Computed properties of SrPdPO6 (P312)

This crystal was built from BaPdSbO6 (P312) by replacing Sb by P, then replacing Ba by Sr.

Structure relaxed by r2SCAN in our DFT code. Relaxed separately: the hybrid HSE06 (our DFT code), PBEsol (our DFT code) and the machine-learned potential SevenNet-0.

Computing times, on virtual CPUs of a shared AMD EPYC server
Method | k-points | One run
r2SCAN (our DFT code) | 8×8×6 | 65 s on 1 CPU
r2SCAN (VASP) | 8×8×6 | not given
PBEsol (our DFT code) | 8×8×6 | 33 s on 1 CPU
r2SCAN+rVV10 (our DFT code) | 8×8×6 | 35 s on 1 CPU
TM (VASP) | 8×8×6 | not given
HSE06 (our DFT code) | 8×8×6 | 82 s on 4 CPUs
SevenNet-0 | n/a | under 1 s on 1 CPU
One run is the wall time to compute the 9-atom cell from scratch, at fixed geometry with those k-points, plus any analysis of its bands, orbitals and charges, which differs between methods.

The formation energy's elemental references include orthorhombic P. HSE06 tends to make a metal's bands too wide and its moments too large, so a GGA is often nearer to measurement. The density of states is a broadened average over interpolated bands, and can be 20% or more from the value at the Fermi level itself. A review of the runs doubts the density of states, as the average over energy may be far from the value at the Fermi level itself, and can even change the other way.

The crystal is trigonal, P312 (No. 149), with a = 4.906 Å, c = 5.364 Å. Its sites are O 6l (0.6441, 0.0415, 0.315); Pd 1d (1/3, 2/3, 1/2); P 1f (2/3, 1/3, 1/2); Sr 1a (0, 0, 0).

Property | r2SCAN | HSE06 | PBEsol | SevenNet-0
Formation energy (eV/atom) | −1.751 | −1.539 | −1.724 | −1.607
Volume per atom (Å³) | 12.42 | 12.31 | 12.32 | 12.86
Bulk modulus (GPa) | 123 | 126 | 120 | 100
Density of states at E_F (states/eV per atom) | 0.58 | 0.44 | 0.60 | n/a
Shear modulus (GPa) | 56 | 56 | 54 | 37
Debye temperature from elasticity (K) | 491 | 491 | 484 | 407
Highest phonon at Γ (cm⁻¹) | n/a | 771 | 730 | 683

It has no band gap in r2SCAN, and the states at the Fermi level are mainly O p and Pd d. It has none in HSE06 either.

At 0 K, PBEsol finds no imaginary vibration at the zone centre.